Cubic Ni4TiGeO8 from first principles

The starting structure is Materials Project mp-1216682.

Method
VASP relaxed the atoms and the lattice in PBE+U, with PBE PAW potentials (O, Ti_pv, Ni_pv, Ge_d), a 520 eV cutoff, Gaussian smearing of 0.05 eV, U = 6.2 eV on Ni d and 5×5×5 k-points along the computed cell's own vectors. r2SCAN was run once at that geometry, with no U, from the same starting spins. The spins are collinear and spin–orbit coupling is left out, so no moment has an orbital part. An atom's moment is the part within a sphere round it, so the atoms' moments needn't add up to the cell's. In a test, such moments on V to Ni lay typically 0.2 to 0.4 μB from measured ordered moments. In a test, a search of spin orders like the one below ended with antiparallel spins for three in four known antiferromagnets, and with parallel ones for seven in eight ferromagnets.

Computing times, on virtual CPUs of a shared server
Method | k-points | Work | Runs | Total CPU time
PBE+U (VASP) | 5×5×5 | 1 cell of 28 atoms, relaxed | 6 | 2.8 h
r2SCAN (VASP) | 5×5×5 | 1 cell of 28 atoms, fixed geometry | 1 | 1.7 h
A total includes any relaxation, mostly from another method's geometry, and further runs for band edges, spin states, other properties or references, whose cells and meshes can differ.

The PBE+U formation energy is against the pure elements, each relaxed by the same method but with no U on Ni. It includes the fitted corrections of Wang et al. (2021) that the Materials Project uses: −0.687 eV for each O and −2.541 eV for each Ni. In a test on known compounds, such values lay typically 0.05 eV per atom from measured enthalpies, and over 0.18 in one case of ten. It doesn't show whether the crystal is stable against other compounds.

Results
Net spin moment of the 28-atom cell: PBE+U gives 0.00 μB, r2SCAN gives 0.00 μB
Formation energy: PBE+U gives −1.956 eV/atom
Volume: PBE+U gives 10.45 Å³ per atom

In PBE+U the state given has antiparallel spins that cancel, and a gap at the computed k-points. Its spins started with sizes of 3 μB on Ni. The cell was doubled to hold this order. The crystal was first relaxed from a start with parallel spins, and two other patterns of signs were then tried at that geometry. The lower lay 3 meV per atom of Ni below the first state, so it was relaxed in its turn and is the one given. The first had parallel spins, with a net moment of 16.00 μB for this cell. So small a difference leaves the true order open. The relaxation kept the symmetry of the atoms and their starting spins. Any distortions of under 0.02 Å were then averaged out.

Structure
The crystal is cubic (F-43m). Its 28-atom cell in extended XYZ format, in Å:
28
Lattice="-4.1826 4.1826 0 4.1826 0 4.1826 4.1826 4.1826 -8.3652" pbc="T T T"
O 1.065 3.118 -3.118
O 1.065 1.065 -1.065
O 3.118 3.118 -1.065
O -1.065 5.248 -3.118
O 1.046 3.136 1.046
O 1.046 5.229 -1.046
O -1.046 3.136 -1.046
O 3.136 1.046 1.046
O 1.065 7.3 -7.3
O 1.065 5.248 -5.248
O 3.118 7.3 -5.248
O 3.118 5.248 -7.3
O 5.229 3.136 -3.136
O 5.229 5.229 -5.229
O 3.136 3.136 -5.229
O 3.136 5.229 -3.136
Ti 0 0 0
Ti 0 4.183 -4.183
Ni -1.051 5.234 -1.051
Ni -1.051 3.131 1.051
Ni 1.051 5.234 1.051
Ni 1.051 3.131 -1.051
Ni 3.131 5.234 -5.234
Ni 3.131 3.131 -3.131
Ni 5.234 5.234 -3.131
Ni 1.051 7.314 -5.234
Ge 2.091 2.091 2.091
Ge 2.091 6.274 -2.091

Spin moments in μB, in the same order of atoms:
PBE+U: 0.07 0.07 0.07 0.07 0.02 0.07 0.02 0.02 −0.07 −0.07 −0.07 −0.07 −0.02 −0.07 −0.02 −0.02 −0.06 0.06 1.78 −1.78 1.78 1.78 −1.78 1.78 −1.78 −1.78 0.00 0.00
r2SCAN: 0.11 0.12 0.11 0.11 0.04 0.11 0.04 0.04 −0.11 −0.12 −0.11 −0.11 −0.04 −0.11 −0.04 −0.04 −0.08 0.08 1.66 −1.66 1.66 1.66 −1.66 1.66 −1.66 −1.66 0.00 0.00